Computed properties of TlAlSiO4 (P63)

TlAlSiO4 was modelled from KAlSiO4 (P63) by replacing K by Tl.

The geometry is from PBE (VASP, 520 eV cutoff) under symmetry constraints. Single-point runs followed with the hybrid HSE06@PBE (GPAW). Values from the machine-learned potential SevenNet-l3i5 follow a separate relaxation.

Computing times, on virtual CPUs of a shared server
Method | k-points | One run
PBE (VASP) | 6×6×3 | not given
MS2 (VASP) | 6×6×3 | not given
HSE06@PBE (GPAW) | 3×3×2 | 2.1 min on 4 CPUs
SevenNet-l3i5 | n/a | under 1 s on 1 CPU
One run is the wall time to compute the 14-atom cell from scratch, at fixed geometry with those k-points, plus any analysis of its bands, orbitals and charges, which differs between methods.

Spin-orbit coupling is left out of the properties listed below, though the crystal holds Tl. In PBE, the valence edge lies off the points of symmetry and was only roughly located, which at times puts the hole mass 10% or more off.

data_TlAlSiO4
_symmetry_space_group_name_H-M 'P63'
_symmetry_Int_Tables_number 173
_cell_length_a 5.32
_cell_length_b 5.32
_cell_length_c 8.918
_cell_angle_alpha 90
_cell_angle_beta 90
_cell_angle_gamma 120
loop_
_atom_site_label
_atom_site_fract_x
_atom_site_fract_y
_atom_site_fract_z
O1 0.0135 0.4137 0.4883
O2 0.3333 0.6667 0.2468
Al1 0.3333 0.6667 0.0497
Si1 0.3333 0.6667 0.4307
Tl1 0 0 0.2485

Al has 4 O at 1.76 Å; Si has 4 O at 1.64 Å.

Property | Method and value
Band gap (eV) | PBE gives 4.25, HSE06@PBE gives 5.70
Formation energy (eV/atom) | PBE gives −2.508, SevenNet-l3i5 gives −2.505
Volume per atom (Å³) | PBE gives 15.61, SevenNet-l3i5 gives 15.65
Harmonic-mean hole mass (m_e) | PBE gives 1.95

In PBE the gap is indirect; the valence edge is mainly O p; the conduction edge is mainly Tl p.

At 0 K, SevenNet-l3i5 finds it unstable against strain.